Crystal record: V6Pd7Ga16 (Fm-3m)

The starting structure is that of Zr6Pd7Ga16 (Fm-3m), with Zr replaced by V.

Method
VASP relaxed the atoms and the lattice in PBE, with PBE PAW potentials (V_pv, Ga_d, Pd), a 520 eV cutoff, Gaussian smearing of 0.1 eV and 4×4×4 k-points along the computed cell's own vectors. The spins are collinear and spin–orbit coupling is left out, so no moment has an orbital part. An atom's moment is the part within a sphere round it, so the atoms' moments needn't add up to the cell's. In a test, such moments on V to Ni lay typically 0.2 to 0.4 μB from measured ordered moments. In a test, a search of spin orders like the one below ended with antiparallel spins for three in four known antiferromagnets, and with parallel ones for seven in eight ferromagnets.

Computing times, on virtual CPUs of a shared server
Method | k-points | Work | Runs | Total CPU time
PBE (VASP) | 4×4×4 | 1 cell of 29 atoms, relaxed | 11 | 24 h
A total includes any relaxation, mostly from another method's geometry, and further runs for band edges, spin states, other properties or references, whose cells and meshes can differ.

The atoms moved far, or the cell changed much in shape, as it relaxed. So its bonds may not be those of the starting structure. The PBE formation energy is against the pure elements, each relaxed by the same method, and has no fitted corrections. In a test on known compounds, such values lay typically 0.05 eV per atom from measured enthalpies, and over 0.18 in one case of ten. It doesn't show whether the crystal is stable against other compounds.

Results
Net spin moment of the 29-atom cell: PBE gives 12.23 μB
Formation energy: PBE gives −0.301 eV/atom
Volume: PBE gives 15.93 Å³ per atom

In PBE the state given has parallel spins, and no gap or one of under 0.1 eV. Its spins started with sizes of 2.5 μB on V. The crystal was first relaxed from a start with parallel spins, and two other patterns of signs were then tried at that geometry. The first state is the one given. The nearest other had antiparallel spins that don't cancel, with a net moment of 8.38 μB for this cell, and lay 66 meV per atom of V above it. An order that wasn't tried may lie lower. The relaxation kept the symmetry of the atoms and their starting spins. Any distortions of under 0.02 Å were then averaged out.

Structure
The crystal is cubic, Fm-3m (No. 225), with a = 12.271 Å. These and the sites are of the conventional cell, and the computed one has 29 atoms.

Element | Site | Position | Spin moment in PBE (μB)
V | 24e | 0, 0, 0.2441 | 1.80
Ga | 32f | 0.1302, 0.1302, 0.1302 | −0.01
Ga | 32f | 0.1200, 0.1200, 0.3800 | 0.00
Pd | 4a | 0, 0, 0 | 0.03
Pd | 24d | 0, 1/4, 1/4 | −0.01